Orthorhombic Cd3Sn5S8 from first principles

This crystal was modelled from Cd3Sn5O8 (Fmm2; itself made from SnO by substitution) by replacing O by S.

rev-vdW-DF2: plane-wave DFT (VASP), gave the structure
LAK: meta-GGA DFT (VASP), at the rev-vdW-DF2 geometry

Computing times, on virtual CPUs of a shared server
Method | k-points | One run
rev-vdW-DF2 (VASP) | 5×5×5 | 4 min on 16 CPUs
LAK (VASP) | 5×5×5 | 11 min on 12 CPUs
One run is the wall time to compute the 16-atom cell from scratch, at fixed geometry with those k-points, plus any analysis of its bands, orbitals and charges, which differs between methods.

The cell's proportions changed by 47% as it relaxed. A machine-learned potential finds that this structure, once disturbed, distorts and gains at least 173 meV per atom. The density of states is a broadened average over interpolated bands, and can be 20% or more from the value at the Fermi level itself. The orbitals' densities at the program's own Fermi level add up to more than the rev-vdW-DF2 density of states. Two such values in three are over 10% too low, and some by half. The formation energy's elemental references include the S8 molecule.

The crystal is orthorhombic (Fmm2). Its primitive cell in extended XYZ format, in Å:
16
Lattice="0 7.0868 3.9446 7.1015 0 3.9446 7.1015 7.0868 0" pbc="T T T"
S 5.302 5.232 0.039
S 8.901 12.319 3.984
S 8.846 8.867 3.97
S 12.403 8.941 3.984
S 1.8 1.855 0.039
S 5.357 8.867 3.97
S 5.357 5.307 3.97
S 8.846 5.307 3.97
Cd 7.101 7.087 7.517
Cd 3.548 7.087 4.494
Cd 10.655 7.087 4.494
Sn 7.101 3.635 5.268
Sn 3.551 3.543 2.674
Sn 10.652 10.63 6.618
Sn 7.101 7.087 2.855
Sn 7.101 10.539 5.268

Band gap (eV): rev-vdW-DF2 gives 0.00, LAK gives 0.18
Formation energy (eV/atom): rev-vdW-DF2 gives −0.391
Volume per atom (Å³): rev-vdW-DF2 gives 24.82
Density of states within 0.4 eV of E_F (states/eV per atom): rev-vdW-DF2 gives 0.14

It has no band gap in rev-vdW-DF2, and the states at the Fermi level are mainly S p and Sn p.